Relaxed structures: Rb2Pd3Se4

Films of Rb2Pd3Se4 with (010) faces were cut to different thicknesses. Each has the bulk's composition, and bare surfaces. Indices refer to the conventional cell of the ordered crystal (Fddd). The in-plane lattice was held at the bulk's, and all atoms relaxed.

Rb2Pd3Se4 (Fddd), relaxed in r2SCAN (VASP):
{"group": "Fddd", "origin": 2, "cell": {"a": 6.403, "b": 11.174, "c": 27.588}, "sites": [["Pd", "8b", 0.125, 0.125, 0.625], ["Pd", "16g", 0.125, 0.125, 0.3755], ["Rb", "16g", 0.125, 0.125, 0.0498], ["Se", "32h", 0.1213, 0.2912, 0.5657]]}

The (010) surface of Rb2Pd3Se4 (Fddd), 5.5 Å film, relaxed in r2SCAN (VASP):
18
Lattice="14.1654 0.0425 0 -1.4657 6.2327 0 0 0 17.6281" pbc="T T F"
Se 5.189 2.881 6.932
Pd -0.733 3.116 6.872
Se 7.511 3.394 6.932
Rb 2.476 0.395 7.124
Rb 10.223 5.88 7.124
Pd 6.756 1.502 8.293
Pd 5.944 4.773 8.293
Se 11.639 2.824 8.383
Se 1.061 3.451 8.383
Se 8.876 0.356 9.245
Se 3.823 5.919 9.245
Pd 13.759 1.678 9.335
Pd -1.06 4.597 9.335
Rb 3.873 2.743 10.504
Rb 8.826 3.533 10.504
Se 1.161 0.256 10.696
Se 11.539 6.019 10.696
Pd 7.083 0.021 10.756

The (010) surface of Rb2Pd3Se4 (Fddd), 8.3 Å film, relaxed in r2SCAN (VASP):
27
Lattice="14.1654 0.0425 0 -1.4657 6.2327 0 0 0 20.3973" pbc="T T F"
Se 4.757 2.752 6.708
Se 7.943 3.523 6.708
Pd 6.744 1.499 7.348
Pd 5.955 4.777 7.348
Rb 2.255 0.478 7.517
Rb 10.445 5.797 7.517
Pd -0.733 3.116 7.65
Se 8.698 0.394 8.36
Se 4.002 5.882 8.36
Se 11.748 2.787 9.278
Se 0.951 3.488 9.278
Pd 7.083 0.021 10.199
Pd 13.78 1.596 10.199
Rb 4.421 2.684 10.199
Rb 8.279 3.591 10.199
Pd -1.08 4.679 10.199
Se 1.673 0.418 11.119
Se 11.026 5.857 11.119
Se 8.695 0.408 12.038
Se 4.005 5.867 12.038
Pd 0 0 12.747
Rb 11.201 2.582 12.88
Rb 1.499 3.694 12.88
Pd 6.727 1.495 13.049
Pd 5.973 4.781 13.049
Se 4.752 2.773 13.69
Se 7.948 3.502 13.69

The (010) surface of Rb2Pd3Se4 (Fddd), 11.1 Å film, relaxed in r2SCAN (VASP):
36
Lattice="14.1654 0.0425 0 -1.4657 6.2327 0 0 0 23.1665" pbc="T T F"
Se 4.767 2.762 6.929
Se 7.932 3.513 6.929
Pd -0.733 3.116 7.296
Rb 2.332 0.45 7.372
Rb 10.367 5.825 7.372
Pd 6.743 1.488 7.569
Pd 5.956 4.787 7.569
Se 8.686 0.395 8.619
Se 4.014 5.88 8.619
Se 11.77 2.802 8.979
Se 0.93 3.473 8.979
Pd 13.777 1.606 9.904
Pd -1.078 4.669 9.904
Rb 4.377 2.646 10.407
Rb 8.323 3.629 10.407
Pd 7.083 0.021 10.463
Se 1.588 0.399 10.846
Se 11.112 5.876 10.846
Se 8.67 0.421 12.321
Se 4.03 5.855 12.321
Pd 0 0 12.703
Rb 11.46 2.667 12.76
Rb 1.24 3.608 12.76
Pd 6.695 1.585 13.262
Pd 6.005 4.69 13.262
Se 4.687 2.78 14.187
Se 8.013 3.495 14.187
Se 1.603 0.373 14.547
Se 11.097 5.902 14.547
Pd -0.339 1.467 15.598
Pd 13.039 4.808 15.598
Rb 9.415 0.472 15.795
Rb 3.285 5.804 15.795
Pd 6.35 3.138 15.871
Se 11.85 2.783 16.238
Se 0.85 3.492 16.238
